Computed properties of InScTe3 (Cm)

InScTe3 was derived from BiSbTe3 (R3m; itself made from Sb2Te3 by substitution) by replacing Sb by Sc, then replacing Bi by In.

How was it computed?
Structure relaxed by PBE+D3(BJ) in a DFT program. Also run on that structure: r2SCAN. Relaxed separately: the machine-learned potential SevenNet-l3i5+D3(BJ).

Computing times, on virtual CPUs of a shared Intel Xeon (Granite Rapids) server
Method | k-points | One run
PBE+D3(BJ) | 7×7×3 | 86 s on 1 CPU
r2SCAN | 7×7×3 | 2.8 min on 1 CPU
SevenNet-l3i5+D3(BJ) | n/a | under 1 s on 1 CPU
One run is the wall time to compute the 5-atom cell from scratch, at fixed geometry with those k-points, plus any analysis of its bands, orbitals and charges, which differs between methods.

Spin-orbit coupling is left out of the properties listed below, though the crystal holds Te.

Where are the atoms?
data_InScTe3
_symmetry_space_group_name_H-M 'Cm'
_symmetry_Int_Tables_number 8
_cell_length_a 7.208
_cell_length_b 4.169
_cell_length_c 10.233
_cell_angle_alpha 90
_cell_angle_beta 104.19
_cell_angle_gamma 90
loop_
_atom_site_label
_atom_site_fract_x
_atom_site_fract_y
_atom_site_fract_z
Sc1 0.3977 0 0.1951
Te1 0.2174 0 0.6469
Te2 0.7836 0 0.3483
Te3 0.997 0 0.01
In1 0.6043 0 0.7996

Sc has 6 Te at 2.84 to 3.04 Å; In has 6 Te at 2.84 to 3.22 Å.

What is known of its stability?
At 0 K, SevenNet-l3i5+D3(BJ) finds no imaginary vibration in a supercell of 80 atoms.

What does the calculation predict?
Property | Method and value
Band gap (eV) | PBE+D3(BJ) gives 0.00, r2SCAN gives 0.19
Formation energy (eV/atom) | PBE+D3(BJ) gives −0.686, SevenNet-l3i5+D3(BJ) gives −0.720
Volume per atom (Å³) | PBE+D3(BJ) gives 29.82, SevenNet-l3i5+D3(BJ) gives 29.42
Bulk modulus (GPa) | SevenNet-l3i5+D3(BJ) gives 34

It has no band gap in PBE+D3(BJ).